TaNbAl6 (C2/m)

The starting structure is that of NbAl3 (I4/mmm), with half of the Nb replaced by Ta in one ordered arrangement.

How was it computed?
Structure relaxed by PBE in the program GPAW. Relaxed separately: the machine-learned potential PET-OMat-S.

Computing times, on virtual CPUs of a shared server
Method | k-points | One run
PBE (GPAW) | 11×11×6 | 3.3 min on 6 CPUs
PET-OMat-S | n/a | under 1 s on 1 CPU
One run is the wall time to compute the 8-atom cell from scratch, at fixed geometry with those k-points, plus any analysis of its bands, orbitals and charges, which differs between methods.

The density of states is a broadened average over interpolated bands, and can be 20% or more from the value at the Fermi level itself.

What does the calculation predict?
Property | Method and value
Formation energy (eV/atom) | PBE gives −0.373, PET-OMat-S gives −0.370
Volume per atom (Å³) | PBE gives 15.99, PET-OMat-S gives 16.02
Bulk modulus (GPa) | PET-OMat-S gives 126
Density of states at E_F (states/eV per atom) | PBE gives 0.14

It has no band gap in PBE, and the states at the Fermi level are mainly Ta d and Nb d.

What is known of its stability?
At 0 K, PET-OMat-S finds no imaginary vibration in a supercell of 64 atoms.

Where are the atoms?
The crystal is monoclinic (C2/m). Its primitive cell in POSCAR format:
TaNbAl6
1.0
4.7137 -1.9284 -0.0068
4.7137 1.9284 -0.0068
-3.1452 0 7.0427
Al Nb Ta
6 1 1
Direct
0.5003 0.5003 0.7509
0.7498 0.7498 0.6246
0.2497 0.2497 0.8745
0.4997 0.4997 0.2491
0.7503 0.7503 0.1255
0.2502 0.2502 0.3754
0 0 0
0 0 0.5